Relaxed structures: SrHfO3

In SrHfO3, one Hf atom in 6 was replaced by Mn, Cu or Ru. All runs used one cell of 30 atoms, in which the atoms and the lattice relaxed.

Mn substituting for Hf in SrHfO3 (I4/mcm), 1 in 6, spin-polarized, relaxed in r2SCAN:
{"group": "I4/m", "cell": {"a": 5.679, "c": 24.529}, "sites": [["Hf", "2b", 0, 0, 0.5], ["Hf", "4e", 0, 0, 0.1636], ["Hf", "4e", 0, 0, 0.3334], ["Mn", "2a", 0, 0, 0], ["O", "4e", 0, 0, 0.0781], ["O", "4e", 0, 0, 0.2487], ["O", "4e", 0, 0, 0.4173], ["O", "8h", 0.226, 0.2543, 0], ["O", "16i", 0.1913, 0.6916, 0.165], ["Sr", "4d", 0, 0.5, 0.25], ["Sr", "8g", 0, 0.5, 0.079]]}

Mn substituting for Hf in SrHfO3 (I4/mcm), 1 in 6, spin-polarized, relaxed in PBEsol:
{"group": "I4/m", "cell": {"a": 5.65, "c": 24.449}, "sites": [["Hf", "2b", 0, 0, 0.5], ["Hf", "4e", 0, 0, 0.1634], ["Hf", "4e", 0, 0, 0.3332], ["Mn", "2a", 0, 0, 0], ["O", "4e", 0, 0, 0.078], ["O", "4e", 0, 0, 0.2486], ["O", "4e", 0, 0, 0.4172], ["O", "8h", 0.2224, 0.2574, 0], ["O", "16i", 0.1879, 0.6882, 0.165], ["Sr", "4d", 0, 0.5, 0.25], ["Sr", "8g", 0, 0.5, 0.079]]}

Mn substituting for Hf in SrHfO3 (I4/mcm), 1 in 6, spin-polarized, relaxed in HSE06:
{"group": "I4/m", "cell": {"a": 5.678, "c": 24.508}, "sites": [["Hf", "2b", 0, 0, 0.5], ["Hf", "4e", 0, 0, 0.1636], ["Hf", "4e", 0, 0, 0.3334], ["Mn", "2a", 0, 0, 0], ["O", "4e", 0, 0, 0.0779], ["O", "4e", 0, 0, 0.2487], ["O", "4e", 0, 0, 0.4174], ["O", "8h", 0.2257, 0.2537, 0], ["O", "16i", 0.1912, 0.6916, 0.165], ["Sr", "4d", 0, 0.5, 0.25], ["Sr", "8g", 0, 0.5, 0.0789]]}

Cu substituting for Hf in SrHfO3 (I4/mcm), 1 in 6, spin-polarized, relaxed in r2SCAN:
{"group": "I4/m", "cell": {"a": 5.699, "c": 24.466}, "sites": [["Cu", "2a", 0, 0, 0], ["Hf", "2b", 0, 0, 0.5], ["Hf", "4e", 0, 0, 0.1639], ["Hf", "4e", 0, 0, 0.3336], ["O", "4e", 0, 0, 0.0781], ["O", "4e", 0, 0, 0.2484], ["O", "4e", 0, 0, 0.4169], ["O", "8h", 0.2231, 0.2669, 0], ["O", "16i", 0.1926, 0.6931, 0.1654], ["Sr", "4d", 0, 0.5, 0.25], ["Sr", "8g", 0, 0.5, 0.0784]]}

Cu substituting for Hf in SrHfO3 (I4/mcm), 1 in 6, spin-polarized, relaxed in PBEsol (doubtful):
{"group": "I4/m", "cell": {"a": 5.668, "c": 24.428}, "sites": [["Cu", "2a", 0, 0, 0], ["Hf", "2b", 0, 0, 0.5], ["Hf", "4e", 0, 0, 0.1637], ["Hf", "4e", 0, 0, 0.3334], ["O", "4e", 0, 0, 0.0787], ["O", "4e", 0, 0, 0.2484], ["O", "4e", 0, 0, 0.4168], ["O", "8h", 0.2225, 0.2677, 0], ["O", "16i", 0.1892, 0.6894, 0.1654], ["Sr", "4d", 0, 0.5, 0.25], ["Sr", "8g", 0, 0.5, 0.0789]]}

Ru substituting for Hf in SrHfO3 (I4/mcm), 1 in 6, spin-polarized, relaxed in r2SCAN:
{"group": "I4/m", "cell": {"a": 5.708, "c": 24.692}, "sites": [["Hf", "2b", 0, 0, 0.5], ["Hf", "4e", 0, 0, 0.1651], ["Hf", "4e", 0, 0, 0.3334], ["O", "4e", 0, 0, 0.081], ["O", "4e", 0, 0, 0.2492], ["O", "4e", 0, 0, 0.4169], ["O", "8h", 0.2137, 0.2774, 0], ["O", "16i", 0.193, 0.6931, 0.1658], ["Ru", "2a", 0, 0, 0], ["Sr", "4d", 0, 0.5, 0.25], ["Sr", "8g", 0, 0.5, 0.0809]]}

Ru substituting for Hf in SrHfO3 (I4/mcm), 1 in 6, spin-polarized, relaxed in PBEsol:
{"group": "I4/m", "cell": {"a": 5.679, "c": 24.608}, "sites": [["Hf", "2b", 0, 0, 0.5], ["Hf", "4e", 0, 0, 0.1649], ["Hf", "4e", 0, 0, 0.3333], ["O", "4e", 0, 0, 0.0808], ["O", "4e", 0, 0, 0.2491], ["O", "4e", 0, 0, 0.4168], ["O", "8h", 0.2114, 0.2789, 0], ["O", "16i", 0.1897, 0.6897, 0.1657], ["Ru", "2a", 0, 0, 0], ["Sr", "4d", 0, 0.5, 0.25], ["Sr", "8g", 0, 0.5, 0.0809]]}
